Relaxed structures: HfSn2S4Se2

In HfSn2S4Se2, every Sn atom was replaced by Ta or Pt. Each began in the structure of HfSn2S4Se2, and the atoms and the lattice relaxed within its symmetry.

HfSn2S4Se2 (P-3m1), relaxed in r2SCAN+rVV10 (our DFT code):
{"group": "P-3m1", "cell": {"a": 3.704, "c": 18.127}, "sites": [["Hf", "1a", 0, 0, 0], ["S", "2d", "1/3", "2/3", 0.0775], ["S", "2d", "1/3", "2/3", 0.7567], ["Se", "2d", "1/3", "2/3", 0.4124], ["Sn", "2c", 0, 0, 0.3236]]}

HfSn2S4Se2 (P-3m1), relaxed in optB86b-vdW (VASP):
{"group": "P-3m1", "cell": {"a": 3.712, "c": 17.957}, "sites": [["Hf", "1a", 0, 0, 0], ["S", "2d", "1/3", "2/3", 0.0785], ["S", "2d", "1/3", "2/3", 0.7587], ["Se", "2d", "1/3", "2/3", 0.4151], ["Sn", "2c", 0, 0, 0.3238]]}

HfSn2S4Se2 (P-3m1), relaxed in rev-vdW-DF2 (CP2K):
{"group": "P-3m1", "cell": {"a": 3.745, "c": 17.762}, "sites": [["Hf", "1a", 0, 0, 0], ["S", "2d", "1/3", "2/3", 0.078], ["S", "2d", "1/3", "2/3", 0.7632], ["Se", "2d", "1/3", "2/3", 0.414], ["Sn", "2c", 0, 0, 0.321]]}

HfTa2S4Se2 (P-3m1), relaxed in rVV10 (our DFT code):
{"group": "P-3m1", "cell": {"a": 3.539, "c": 18.104}, "sites": [["Hf", "1a", 0, 0, 0], ["S", "2d", "1/3", "2/3", 0.0836], ["S", "2d", "1/3", "2/3", 0.7574], ["Se", "2d", "1/3", "2/3", 0.4161], ["Ta", "2c", 0, 0, 0.3232]]}

HfPt2S4Se2 (P-3m1), relaxed in rVV10 (our DFT code):
{"group": "P-3m1", "cell": {"a": 3.693, "c": 16.481}, "sites": [["Hf", "1a", 0, 0, 0], ["Pt", "2c", 0, 0, 0.3322], ["S", "2d", "1/3", "2/3", 0.0877], ["S", "2d", "1/3", "2/3", 0.7427], ["Se", "2d", "1/3", "2/3", 0.4147]]}

HfPt2S4Se2 (P-3m1), relaxed in optB86b-vdW (VASP):
{"group": "P-3m1", "cell": {"a": 3.642, "c": 16.385}, "sites": [["Hf", "1a", 0, 0, 0], ["Pt", "2c", 0, 0, 0.333], ["S", "2d", "1/3", "2/3", 0.0881], ["S", "2d", "1/3", "2/3", 0.7414], ["Se", "2d", "1/3", "2/3", 0.415]]}

HfPt2S4Se2 (P-3m1), relaxed in BEEF-vdW (VASP) (doubtful: it relaxed to a cell whose proportions differ from the given one's by over 8%):
{"group": "P-3m1", "cell": {"a": 3.664, "c": 18.362}, "sites": [["Hf", "1a", 0, 0, 0], ["Pt", "2c", 0, 0, 0.3279], ["S", "2d", "1/3", "2/3", 0.0783], ["S", "2d", "1/3", "2/3", 0.7389], ["Se", "2d", "1/3", "2/3", 0.402]]}

HfPt2S4Se2 (P-3m1), relaxed in rev-vdW-DF2 (CP2K):
{"group": "P-3m1", "cell": {"a": 3.641, "c": 16.358}, "sites": [["Hf", "1a", 0, 0, 0], ["Pt", "2c", 0, 0, 0.3285], ["S", "2d", "1/3", "2/3", 0.0877], ["S", "2d", "1/3", "2/3", 0.7463], ["Se", "2d", "1/3", "2/3", 0.4123]]}

HfPt2S4Se2 (P-3m1), held on the lattice of HfSn2S4Se2, relaxed in r2SCAN+rVV10 (our DFT code):
{"group": "P-3m1", "cell": {"a": 3.705, "c": 18.155}, "sites": [["Hf", "1a", 0, 0, 0], ["Pt", "2c", 0, 0, 0.3343], ["S", "2d", "1/3", "2/3", 0.0778], ["S", "2d", "1/3", "2/3", 0.7309], ["Se", "2d", "1/3", "2/3", 0.4056]]}

HfPt2S4Se2 (P-3m1), held on the lattice of HfSn2S4Se2, relaxed in rVV10 (our DFT code):
{"group": "P-3m1", "cell": {"a": 3.772, "c": 17.947}, "sites": [["Hf", "1a", 0, 0, 0], ["Pt", "2c", 0, 0, 0.3361], ["S", "2d", "1/3", "2/3", 0.079], ["S", "2d", "1/3", "2/3", 0.7313], ["Se", "2d", "1/3", "2/3", 0.4101]]}
